Relaxed structures: SnSi5N8

The amount of O in SnSi5N8 was varied, by putting it in place of one N atom (site 4 of 8) in cells of 42, 28 and 14 atoms. In each cell the atoms and the lattice relaxed.

O substituting for N (site 4 of 8) in SnSi5N8 (Pm), 4.17% O, spin-polarized, relaxed in r2SCAN (VASP):
42
Lattice="-3.8685 0 -6.7532 -4.0301 0 6.8488 0 8.9309 0" pbc="T T T"
N -2.767 2.977 -4.831
N -2.638 0.006 -4.489
N -2.638 5.948 -4.489
N -5.013 1.478 -4.409
N -5.013 4.476 -4.409
N -4.971 7.442 -4.425
Si -4.2 2.977 -3.961
Si -4.201 0.003 -3.919
Si -4.201 5.951 -3.919
N -3.878 2.977 -2.252
N -3.888 0.01 -2.215
N -3.888 5.944 -2.215
N -1.39 1.496 -1.991
N -1.39 4.457 -1.991
N -1.382 7.442 -1.972
Si -2.265 0.002 -1.52
Si -2.268 2.977 -1.514
Si -2.265 5.952 -1.52
Si -5.336 0.047 -1.32
Si -5.318 2.977 -1.273
Si -5.336 5.907 -1.32
O -5.342 7.442 -0.627
N -5.308 1.487 -0.394
N -5.308 4.467 -0.394
N -2.47 2.977 0.265
N -2.478 5.959 0.265
N -2.478 8.926 0.265
Si -2.503 1.486 1.257
Si -2.503 4.468 1.257
Si -2.482 7.442 1.271
Sn -5.657 1.46 1.58
Sn -5.657 4.494 1.58
Sn -5.634 7.442 1.617
N -3.826 1.504 2.385
N -3.826 4.45 2.385
N -3.766 7.442 2.428
Si -3.785 1.5 4.125
Si -3.785 4.454 4.125
Si -3.776 7.442 4.144
N -2.992 0.014 4.633
N -2.968 2.977 4.615
N -2.992 5.94 4.633

O substituting for N (site 4 of 8) in SnSi5N8 (Pm), 4.17% O, spin-polarized, relaxed in PBEsol (VASP):
42
Lattice="-3.8719 0 -6.7629 -4.0397 0 6.8622 0 8.9445 0" pbc="T T T"
N -2.794 2.981 -4.872
N -2.626 0.01 -4.449
N -5.031 1.478 -4.417
N -5.031 4.485 -4.417
N -2.626 5.953 -4.449
N -4.977 7.454 -4.442
Si -4.218 2.981 -3.97
Si -4.217 0.003 -3.92
Si -4.217 5.96 -3.92
N -3.879 2.981 -2.258
N -3.898 0.004 -2.212
N -3.898 5.959 -2.212
N -1.384 1.5 -2.001
N -1.384 4.463 -2.001
N -1.374 7.454 -1.98
Si -2.264 0.002 -1.538
Si -2.265 2.981 -1.524
Si -2.264 5.961 -1.538
Si -5.342 0.047 -1.304
Si -5.317 2.981 -1.267
Si -5.342 5.916 -1.304
O -5.356 7.454 -0.592
N -5.305 1.491 -0.378
N -5.305 4.472 -0.378
N -2.476 2.981 0.256
N -2.482 5.968 0.252
N -2.482 8.94 0.252
Si -2.517 1.487 1.246
Si -2.517 4.476 1.246
Si -2.489 7.454 1.257
Sn -5.676 1.464 1.594
Sn -5.676 4.499 1.594
Sn -5.649 7.454 1.637
N -3.837 1.508 2.385
N -3.837 4.455 2.385
N -3.772 7.454 2.423
Si -3.786 1.503 4.128
Si -3.786 4.46 4.128
Si -3.777 7.454 4.147
N -2.992 0.014 4.642
N -2.965 2.981 4.623
N -2.992 5.949 4.642

O substituting for N (site 4 of 8) in SnSi5N8 (Pm), 6.25% O, spin-polarized, relaxed in r2SCAN (VASP):
28
Lattice="0 5.9489 0 3.9358 0 6.7944 3.9994 -2.9745 -6.8324" pbc="T T T"
N 5.221 0.017 -4.701
N 5.221 2.957 -4.701
N 2.921 -1.487 -4.512
N 2.873 1.487 -4.494
Si 3.705 0.004 -4.023
Si 3.705 2.97 -4.023
N 4.009 0.012 -2.305
N 4.009 2.962 -2.305
N 6.49 -1.487 -2.05
N 6.514 1.487 -2.03
Si 5.625 0.002 -1.571
Si 5.625 2.973 -1.571
Si 2.546 0.045 -1.411
Si 2.546 2.929 -1.411
O 2.505 4.462 -0.721
N 2.581 1.487 -0.476
N 5.446 -0.006 0.218
N 5.446 2.98 0.218
Si 5.471 -1.487 1.234
Si 5.44 1.487 1.218
Sn 2.283 1.487 1.51
Sn 2.384 4.462 1.544
N 4.113 1.487 2.338
N 4.22 4.462 2.42
Si 4.133 1.487 4.075
Si 4.174 4.462 4.122
N 4.944 0.022 4.607
N 4.944 2.952 4.607

O substituting for N (site 4 of 8) in SnSi5N8 (Pm), 6.25% O, spin-polarized, relaxed in PBEsol (VASP):
28
Lattice="0 5.9608 0 3.9199 0 6.7995 4.0243 -2.9804 -6.8613" pbc="T T T"
N 5.249 0.01 -4.682
N 5.249 2.971 -4.682
N 2.923 -1.49 -4.534
N 2.884 1.49 -4.521
Si 3.707 0.003 -4.037
Si 3.707 2.978 -4.037
N 4.021 0.015 -2.319
N 4.021 2.966 -2.319
N 6.517 -1.49 -2.076
N 6.54 1.49 -2.059
Si 5.646 0.002 -1.603
Si 5.646 2.978 -1.603
Si 2.562 0.046 -1.413
Si 2.562 2.934 -1.413
O 2.533 4.471 -0.706
N 2.591 1.49 -0.47
N 5.448 -0.006 0.188
N 5.448 2.986 0.188
Si 5.459 -1.49 1.203
Si 5.432 1.49 1.188
Sn 2.269 1.49 1.514
Sn 2.35 4.471 1.54
N 4.109 1.49 2.322
N 4.199 4.471 2.387
Si 4.133 1.49 4.064
Si 4.17 4.471 4.102
N 4.946 0.019 4.595
N 4.946 2.961 4.595

O substituting for N (site 4 of 8) in SnSi5N8 (Pm), 12.5% O, relaxed in r2SCAN (VASP):
14
Lattice="0 2.9552 0 -3.5995 0 -6.7651 -4.1892 0 7.1077" pbc="T T T"
N -2.37 0 -4.256
N -4.781 1.478 -4.345
Si -3.987 0 -3.833
N -3.736 0 -2.124
N -1.23 1.478 -1.875
Si -2.119 0 -1.42
Si -5.171 0 -1.266
O -5.125 1.478 -0.46
N -2.49 0 0.357
Si -2.574 1.478 1.371
Sn -5.836 1.478 1.715
N -3.917 1.478 2.48
Si -3.914 1.478 4.228
N -3.079 0 4.72

O substituting for N (site 4 of 8) in SnSi5N8 (Pm), 12.5% O, relaxed in PBEsol (VASP):
14
Lattice="0 2.9621 0 -3.6357 0 -6.7887 -4.1762 0 7.1032" pbc="T T T"
N -4.804 1.481 -4.389
N -2.376 0 -4.242
Si -4.017 0 -3.859
N -3.768 0 -2.141
N -1.244 1.481 -1.894
Si -2.138 0 -1.451
Si -5.207 0 -1.276
O -5.169 1.481 -0.458
N -2.497 0 0.332
Si -2.571 1.481 1.347
Sn -5.826 1.481 1.721
N -3.905 1.481 2.47
Si -3.909 1.481 4.219
N -3.077 0 4.718
